Relaxed structures: MoCr5

In MoCr5, every Mo atom was replaced by Mn, Nb, Ta or Re. Each began in the structure of MoCr5, and the atoms and the lattice relaxed within its symmetry.

MoCr5 (Cmmm), relaxed in LDA (VASP):
{"group": "Cmmm", "cell": {"a": 4.04, "b": 12.053, "c": 2.856}, "sites": [["Cr", "2c", 0, 0.5, 0.5], ["Cr", "4i", 0, 0.3301, 0], ["Cr", "4j", 0, 0.1724, 0.5], ["Mo", "2a", 0, 0, 0]]}

MoCr5 (Cmmm), relaxed in mBEEF (VASP):
{"group": "Cmmm", "cell": {"a": 4.066, "b": 12.128, "c": 2.871}, "sites": [["Cr", "2c", 0, 0.5, 0.5], ["Cr", "4i", 0, 0.3302, 0], ["Cr", "4j", 0, 0.1727, 0.5], ["Mo", "2a", 0, 0, 0]]}

MnCr5 (Cmmm), relaxed in mBEEF (VASP):
{"group": "Cmmm", "cell": {"a": 3.954, "b": 11.817, "c": 2.782}, "sites": [["Cr", "2c", 0, 0.5, 0.5], ["Cr", "4i", 0, 0.3341, 0], ["Cr", "4j", 0, 0.1672, 0.5], ["Mn", "2a", 0, 0, 0]]}

NbCr5 (Cmmm), relaxed in mBEEF (VASP):
{"group": "Cmmm", "cell": {"a": 4.111, "b": 12.237, "c": 2.894}, "sites": [["Cr", "2c", 0, 0.5, 0.5], ["Cr", "4i", 0, 0.3291, 0], ["Cr", "4j", 0, 0.1761, 0.5], ["Nb", "2a", 0, 0, 0]]}

TaCr5 (Cmmm), relaxed in mBEEF (VASP):
{"group": "Cmmm", "cell": {"a": 4.115, "b": 12.195, "c": 2.893}, "sites": [["Cr", "2c", 0, 0.5, 0.5], ["Cr", "4i", 0, 0.3299, 0], ["Cr", "4j", 0, 0.176, 0.5], ["Ta", "2a", 0, 0, 0]]}

ReCr5 (Cmmm), relaxed in PBEsol (Quantum ESPRESSO):
{"group": "Cmmm", "cell": {"a": 4.071, "b": 12.114, "c": 2.872}, "sites": [["Cr", "2c", 0, 0.5, 0.5], ["Cr", "4i", 0, 0.3317, 0], ["Cr", "4j", 0, 0.1715, 0.5], ["Re", "2a", 0, 0, 0]]}

ReCr5 (Cmmm), relaxed in LDA (VASP):
{"group": "Cmmm", "cell": {"a": 4.044, "b": 11.991, "c": 2.847}, "sites": [["Cr", "2c", 0, 0.5, 0.5], ["Cr", "4i", 0, 0.3313, 0], ["Cr", "4j", 0, 0.1723, 0.5], ["Re", "2a", 0, 0, 0]]}

ReCr5 (Cmmm), relaxed in mBEEF (VASP):
{"group": "Cmmm", "cell": {"a": 4.044, "b": 12.053, "c": 2.855}, "sites": [["Cr", "2c", 0, 0.5, 0.5], ["Cr", "4i", 0, 0.3315, 0], ["Cr", "4j", 0, 0.1714, 0.5], ["Re", "2a", 0, 0, 0]]}

MnCr5 (Cmmm), held on the lattice of MoCr5, relaxed in r2SCAN (VASP):
{"group": "Cmmm", "cell": {"a": 4.095, "b": 12.207, "c": 2.891}, "sites": [["Cr", "2c", 0, 0.5, 0.5], ["Cr", "4i", 0, 0.3342, 0], ["Cr", "4j", 0, 0.1671, 0.5], ["Mn", "2a", 0, 0, 0]]}

MnCr5 (Cmmm), held on the lattice of MoCr5, relaxed in PBEsol (Quantum ESPRESSO):
{"group": "Cmmm", "cell": {"a": 4.073, "b": 12.17, "c": 2.881}, "sites": [["Cr", "2c", 0, 0.5, 0.5], ["Cr", "4i", 0, 0.3345, 0], ["Cr", "4j", 0, 0.1671, 0.5], ["Mn", "2a", 0, 0, 0]]}

MnCr5 (Cmmm), held on the lattice of MoCr5, relaxed in mBEEF (VASP):
{"group": "Cmmm", "cell": {"a": 4.066, "b": 12.128, "c": 2.871}, "sites": [["Cr", "2c", 0, 0.5, 0.5], ["Cr", "4i", 0, 0.3339, 0], ["Cr", "4j", 0, 0.167, 0.5], ["Mn", "2a", 0, 0, 0]]}
